Fe2Ir4Au3 (C2/m)

Fe2Ir4Au3 was built from Fe2Ir4Ni3 (C2/m) by replacing Ni by Au.

Our DFT code relaxed the cell in PBEsol, with our DFT code's soft PAW datasets, plane waves to 420 eV, Gaussian smearing of 0.1 eV. That geometry also served for the hybrid HSE06 (our DFT code) and r2SCAN (VASP). A copy was also relaxed with the machine-learned potential PET-OMat-S.

Computing times, on virtual CPUs of a shared AMD EPYC server
Method | k-points | One run
PBEsol (our DFT code) | 10×10×4 | 82 s on 2 CPUs
r2SCAN (VASP) | 10×10×4 | not given
MGGAC (VASP) | 10×10×4 | not given
HISS (our DFT code) | 10×10×4 | 3.2 min on 16 CPUs
HSE06 (our DFT code) | 10×10×4 | 1.9 min on 16 CPUs
PET-OMat-S | n/a | under 1 s on 1 CPU
PBEsol+DMFT (w2dynamics) | 10×10×4 | not given
One run is the wall time to compute the 9-atom cell from scratch, at fixed geometry with those k-points, plus any analysis of its bands, orbitals and charges, which differs between methods. DMFT's k-points and times are for primitive cells, which can have fewer atoms, and one run covers its bands and all the iterations of its loop.

HSE06 tends to make a metal's bands too wide and its moments too large, so a GGA is often nearer to measurement. The density of states is a broadened average over interpolated bands, and can be 20% or more from the value at the Fermi level itself. Bulk Fe2Ir4Au3 was computed with parallel spins. At its relaxed geometry under PBEsol, the lower of two antiparallel starts ends about 20 meV per magnetic atom higher, and no other order was tried.

The crystal is monoclinic, C2/m (No. 12), with a = 8.606 Å, b = 3.912 Å, c = 8.169 Å, β = 108.2°. Its sites are Fe 4i (0.667, 0, 0.213); Au 2a (0, 0, 0), 4i (0.329, 0, 0.443); Ir 4i (0.010, 0, 0.672), 4i (0.336, 0, 0.111).

At 0 K, PET-OMat-S finds no imaginary vibration in a supercell of 72 atoms. In PBEsol it is unstable against its elements.

Property | Method and value
Formation energy (eV/atom) | PBEsol gives 0.264, PET-OMat-S gives 0.240
Spin moment per atom (μB) | PBEsol gives 0.73, HSE06 gives 1.13, r2SCAN gives 0.93
Volume per atom (Å³) | PBEsol gives 14.51, PET-OMat-S gives 15.13
Bulk modulus (GPa) | PET-OMat-S gives 80
Density of states at E_F (states/eV per atom) | PBEsol gives 1.11, HSE06 gives 0.49, r2SCAN gives 0.91

It has no band gap in PBEsol, and the states at the Fermi level are mainly Ir d and Fe d. It has none in HISS or HSE06 either. Dynamical mean-field theory (PBEsol+DMFT in w2dynamics; U = 6.6 eV and J = 0.82 eV on Fe d) describes the paramagnet at 600 K. Such results depend on U and J. The paramagnet is a bad metal, in which d electrons of Fe scatter too strongly to form quasiparticles, so it has no mass enhancement. It has unscreened d moments of up to 2.5 μB.